Relaxed structures: Zr2Co2Al

One point defect at a time was put into Zr2Co2Al: Zr vacancy; B interstitial. The perfect cell has 30 atoms. Its lattice was held, and the atoms relaxed.

Zr2Co2Al (Immm), relaxed in PBEsol:
{"group": "Immm", "cell": {"a": 3.989, "b": 5.191, "c": 7.494}, "sites": [["Al", "2b", 0, 0.5, 0.5], ["Co", "4g", 0, 0.2696, 0], ["Zr", "4i", 0, 0, 0.2969]]}

A neutral Zr vacancy in Zr2Co2Al (Immm), 30-atom cell, relaxed in r2SCAN:
29
Lattice="8.0555 0 0 -4.0277 0 7.5176 2.0139 -7.8464 3.7588" pbc="T T T"
Zr 1.927 -2.544 1.55
Zr 6.117 -2.562 1.59
Zr 4.019 0 2.19
Co 2.017 -6.503 3.622
Al 4.026 -2.64 3.71
Co 6.05 -6.427 3.77
Co 6.029 -4.071 3.79
Co 2.021 -4.042 3.774
Al 0 -2.654 3.848
Co 2.042 -1.244 3.82
Co 6.014 -1.238 3.811
Zr 0.015 0 5.128
Zr 4.02 0 5.226
Zr 0.076 -5.284 5.349
Zr 3.941 -5.302 5.309
Zr 2.063 -2.613 6.017
Zr 5.992 -2.624 5.981
Co 4.031 -1.343 7.381
Al -1.986 0 7.443
Al 6.039 -5.206 7.469
Co -0.013 -3.776 7.549
Co 4.035 -3.804 7.533
Co 0.009 -1.419 7.529
Al 2.001 0 7.493
Co -0.027 -6.609 7.57
Co 4.056 -6.602 7.579
Al 2.014 -5.192 7.607
Zr -0.049 -5.222 9.74
Zr 4.077 -5.234 9.776

A neutral Zr vacancy in Zr2Co2Al (Immm), 30-atom cell, relaxed in PBEsol:
29
Lattice="7.9789 0 0 -3.9894 0 7.4937 1.9947 -7.7861 3.7469" pbc="T T T"
Al 6 0 0.01
Zr 1.937 -2.542 1.543
Zr 6.034 -2.554 1.564
Zr 3.985 0 2.204
Co 1.996 -6.398 3.612
Co 1.996 -4.007 3.738
Al 3.99 -2.615 3.717
Co 5.993 -6.387 3.764
Co 5.978 -4.031 3.781
Al -0.002 -2.605 3.789
Co 2.023 -1.212 3.798
Co 5.956 -1.209 3.793
Zr 0.01 0 5.152
Zr 3.984 0 5.237
Zr 0.05 -5.232 5.311
Zr 3.932 -5.244 5.29
Zr 2.013 -2.596 5.983
Zr 5.966 -2.598 5.969
Co 3.99 -1.388 7.359
Co -0.028 -6.578 7.54
Co 4.018 -6.574 7.545
Al 1.992 -5.181 7.536
Al 5.984 -5.171 7.464
Co -0.006 -3.756 7.528
Co 3.991 -3.779 7.485
Co 0.008 -1.399 7.511
Al -2 0 7.477
Zr -0.019 -5.188 9.715
Zr 4.008 -5.191 9.73

A neutral B interstitial in Zr2Co2Al (Immm), 30-atom cell, relaxed in r2SCAN:
31
Lattice="8.0555 0 0 -4.0277 0 7.5176 2.0139 -7.8464 3.7588" pbc="T T T"
Al 6.041 -0.026 0.015
Zr 1.982 -2.615 1.474
Zr 6.072 -2.615 1.483
Zr 4.007 -0.008 2.248
Al 0 -2.615 3.598
Co 1.983 -4.04 3.676
Co 6.072 -4.039 3.674
Co 1.983 -1.191 3.676
Co 6.072 -1.192 3.674
Al 4.029 -7.837 3.768
Co 2.013 -6.465 3.752
Co 6.041 -6.448 3.764
Al 4.028 -2.615 3.837
Zr -0.004 -5.286 5.28
Zr 4.031 -5.125 5.301
Zr 4.031 -0.106 5.301
Zr -1.748 -2.615 5.881
Zr 1.749 -2.615 5.887
Zr 2.037 -7.814 6.015
B 4.026 -2.615 6.114
Co -0.001 -6.63 7.523
Co 4.027 -6.612 7.511
Al 2.013 -5.205 7.532
Al 6.043 -5.24 7.527
Co -0.008 -3.85 7.551
Co 4.037 -3.87 7.602
Co -0.008 -1.38 7.551
Co 4.037 -1.361 7.602
Zr 2.01 -7.791 9.039
Zr 4.051 -5.263 9.774
Zr -0.021 -5.223 9.766

A neutral B interstitial in Zr2Co2Al (Immm), 30-atom cell, relaxed in PBEsol:
31
Lattice="7.9789 0 0 -3.9894 0 7.4937 1.9947 -7.7861 3.7469" pbc="T T T"
Zr 1.972 -2.595 1.469
Zr 6.005 -2.595 1.474
Zr 3.971 -0.005 2.247
Al 0 -2.595 3.584
Co 1.994 -6.411 3.745
Co 1.965 -4.017 3.663
Co 6.013 -4.014 3.66
Co 1.965 -1.174 3.663
Co 6.013 -1.177 3.66
Al 3.991 -7.779 3.753
Co 5.984 -6.396 3.753
Al 3.989 -2.595 3.822
Zr -0.004 -5.243 5.258
Zr 3.993 -5.083 5.283
Zr 3.993 -0.108 5.283
Zr -1.727 -2.595 5.863
Zr 1.727 -2.595 5.866
Zr 2.015 -7.751 5.996
B 3.988 -2.595 6.077
Co 0 -6.581 7.5
Co 3.989 -6.566 7.492
Al 1.994 -5.164 7.5
Al 5.986 -5.198 7.5
Co -0.009 -3.816 7.544
Co -0.009 -1.375 7.544
Al 1.994 -0.027 7.5
Co 3.999 -3.834 7.584
Co 3.999 -1.357 7.584
Zr 1.991 -7.733 9.005
Zr -0.018 -5.186 9.741
Zr 4.01 -5.226 9.743
